Relaxed structures: La2GaAl5

In La2GaAl5, a fraction x of the Al atoms was replaced by Si. Every composition used one cell of 8 atoms with 5 of these sites, and the atoms and the lattice relaxed.

La2GaAl5 (Amm2), relaxed in r2SCAN:
{"group": "Amm2", "cell": {"a": 4.575, "b": 6.696, "c": 11.646}, "sites": [["Al", "2b", 0.5, 0, 0.1953], ["Al", "4d", 0, 0.203, 0.2663], ["Al", "4e", 0.5, 0.2037, 0.3991], ["Ga", "2a", 0, 0, 0.4697], ["La", "2a", 0, 0, 0.9995], ["La", "2b", 0.5, 0, 0.6643]]}

La2GaAl5 (Amm2), relaxed in PBEsol:
{"group": "Amm2", "cell": {"a": 4.577, "b": 6.571, "c": 11.45}, "sites": [["Al", "2b", 0.5, 0, 0.1924], ["Al", "4d", 0, 0.2088, 0.2644], ["Al", "4e", 0.5, 0.2094, 0.4011], ["Ga", "2a", 0, 0, 0.4722], ["La", "2a", 0, 0, 0.9999], ["La", "2b", 0.5, 0, 0.6638]]}

La2GaAl5 (Amm2), relaxed in HSE12s:
{"group": "Amm2", "cell": {"a": 4.624, "b": 6.657, "c": 11.548}, "sites": [["Al", "2b", 0.5, 0, 0.1946], ["Al", "4d", 0, 0.2043, 0.2654], ["Al", "4e", 0.5, 0.2052, 0.3997], ["Ga", "2a", 0, 0, 0.4706], ["La", "2a", 0, 0, 0.9992], ["La", "2b", 0.5, 0, 0.665]]}

La2GaAl5 (Amm2), relaxed in HSE06:
{"group": "Amm2", "cell": {"a": 4.624, "b": 6.649, "c": 11.535}, "sites": [["Al", "2b", 0.5, 0, 0.1942], ["Al", "4d", 0, 0.2047, 0.2653], ["Al", "4e", 0.5, 0.2057, 0.3998], ["Ga", "2a", 0, 0, 0.4707], ["La", "2a", 0, 0, 0.9992], ["La", "2b", 0.5, 0, 0.6649]]}

La2GaAl4Si (Amm2), relaxed in PBEsol:
{"group": "Amm2", "cell": {"a": 4.534, "b": 6.441, "c": 11.415}, "sites": [["Al", "4d", 0, 0.2133, 0.2642], ["Al", "4e", 0.5, 0.2123, 0.3975], ["Ga", "2a", 0, 0, 0.4707], ["La", "2a", 0, 0, 0.0054], ["La", "2b", 0.5, 0, 0.66], ["Si", "2b", 0.5, 0, 0.2]]}

La2GaAl4Si (Amm2), relaxed in HSE12s:
{"group": "Amm2", "cell": {"a": 4.533, "b": 6.628, "c": 11.449}, "sites": [["Al", "4d", 0, 0.2057, 0.2644], ["Al", "4e", 0.5, 0.2045, 0.3967], ["Ga", "2a", 0, 0, 0.4718], ["La", "2a", 0, 0, 0.0006], ["La", "2b", 0.5, 0, 0.6648], ["Si", "2b", 0.5, 0, 0.2]]}

La2GaAl4Si (Amm2), relaxed in HSE06:
{"group": "Amm2", "cell": {"a": 4.533, "b": 6.621, "c": 11.435}, "sites": [["Al", "4d", 0, 0.2061, 0.2643], ["Al", "4e", 0.5, 0.2049, 0.3969], ["Ga", "2a", 0, 0, 0.472], ["La", "2a", 0, 0, 0.0006], ["La", "2b", 0.5, 0, 0.6647], ["Si", "2b", 0.5, 0, 0.1996]]}

La2GaAl2Si3 (Pm), relaxed in PBEsol:
{"group": "Pm", "cell": {"a": 6.365, "b": 4.502, "c": 6.394, "beta": 118.87}, "sites": [["Al", "1a", 0.4764, 0, 0.5348], ["Al", "1b", 0.203, 0.5, 0.8053], ["Ga", "1a", 0.0518, 0, 0.5368], ["La", "1a", 0.9963, 0, 0.0102], ["La", "1b", 0.6704, 0.5, 0.3228], ["Si", "1a", 0.4641, 0, 0.9375], ["Si", "1b", 0.2133, 0.5, 0.4002], ["Si", "1b", 0.6058, 0.5, 0.7928]]}

La2GaAl2Si3 (Pm), relaxed in HSE12s:
{"group": "Pm", "cell": {"a": 6.412, "b": 4.595, "c": 6.448, "beta": 119.1}, "sites": [["Al", "1a", 0.4747, 0, 0.5389], ["Al", "1b", 0.2064, 0.5, 0.803], ["Ga", "1a", 0.0547, 0, 0.538], ["La", "1a", 0.997, 0, 0.0102], ["La", "1b", 0.6695, 0.5, 0.3231], ["Si", "1a", 0.4618, 0, 0.9323], ["Si", "1b", 0.2165, 0.5, 0.4055], ["Si", "1b", 0.6005, 0.5, 0.7895]]}

La2GaAl2Si3 (Pm), relaxed in HSE06:
{"group": "Pm", "cell": {"a": 6.408, "b": 4.592, "c": 6.438, "beta": 119.08}, "sites": [["Al", "1a", 0.4748, 0, 0.5384], ["Al", "1b", 0.2062, 0.5, 0.8034], ["Ga", "1a", 0.0542, 0, 0.5378], ["La", "1a", 0.9967, 0, 0.01], ["La", "1b", 0.6698, 0.5, 0.3232], ["Si", "1a", 0.4619, 0, 0.933], ["Si", "1b", 0.2162, 0.5, 0.4047], ["Si", "1b", 0.6013, 0.5, 0.7901]]}

La2GaAlSi4 (Amm2), relaxed in PBEsol:
{"group": "Amm2", "cell": {"a": 4.47, "b": 6.432, "c": 10.947}, "sites": [["Al", "2b", 0.5, 0, 0.1941], ["Ga", "2a", 0, 0, 0.4753], ["La", "2a", 0, 0, 0.991], ["La", "2b", 0.5, 0, 0.6724], ["Si", "4d", 0, 0.1989, 0.2628], ["Si", "4e", 0.5, 0.1985, 0.4006]]}

La2GaAlSi4 (Amm2), relaxed in HSE12s:
{"group": "Amm2", "cell": {"a": 4.574, "b": 6.446, "c": 11.063}, "sites": [["Al", "2b", 0.5, 0, 0.1969], ["Ga", "2a", 0, 0, 0.4725], ["La", "2a", 0, 0, 0.9917], ["La", "2b", 0.5, 0, 0.6718], ["Si", "4d", 0, 0.1948, 0.2644], ["Si", "4e", 0.5, 0.1948, 0.3989]]}

La2GaAlSi4 (Amm2), relaxed in HSE06:
{"group": "Amm2", "cell": {"a": 4.572, "b": 6.441, "c": 11.051}, "sites": [["Al", "2b", 0.5, 0, 0.1966], ["Ga", "2a", 0, 0, 0.4728], ["La", "2a", 0, 0, 0.9917], ["La", "2b", 0.5, 0, 0.6716], ["Si", "4d", 0, 0.1955, 0.2644], ["Si", "4e", 0.5, 0.1954, 0.3989]]}

La2GaSi5 (Amm2), relaxed in PBEsol:
{"group": "Amm2", "cell": {"a": 4.577, "b": 6.267, "c": 10.854}, "sites": [["Ga", "2a", 0, 0, 0.4743], ["La", "2a", 0, 0, 0.9977], ["La", "2b", 0.5, 0, 0.6683], ["Si", "2b", 0.5, 0, 0.1975], ["Si", "4d", 0, 0.1969, 0.2639], ["Si", "4e", 0.5, 0.1993, 0.3969]]}

La2GaSi5 (Amm2), relaxed in HSE12s:
{"group": "Amm2", "cell": {"a": 4.549, "b": 6.37, "c": 11.042}, "sites": [["Ga", "2a", 0, 0, 0.4729], ["La", "2a", 0, 0, 0.9972], ["La", "2b", 0.5, 0, 0.6683], ["Si", "2b", 0.5, 0, 0.1993], ["Si", "4d", 0, 0.1955, 0.2646], ["Si", "4e", 0.5, 0.197, 0.3963]]}

La2GaSi5 (Amm2), relaxed in HSE06:
{"group": "Amm2", "cell": {"a": 4.548, "b": 6.364, "c": 11.034}, "sites": [["Ga", "2a", 0, 0, 0.4732], ["La", "2a", 0, 0, 0.9974], ["La", "2b", 0.5, 0, 0.6682], ["Si", "2b", 0.5, 0, 0.1989], ["Si", "4d", 0, 0.1961, 0.2645], ["Si", "4e", 0.5, 0.1976, 0.3964]]}
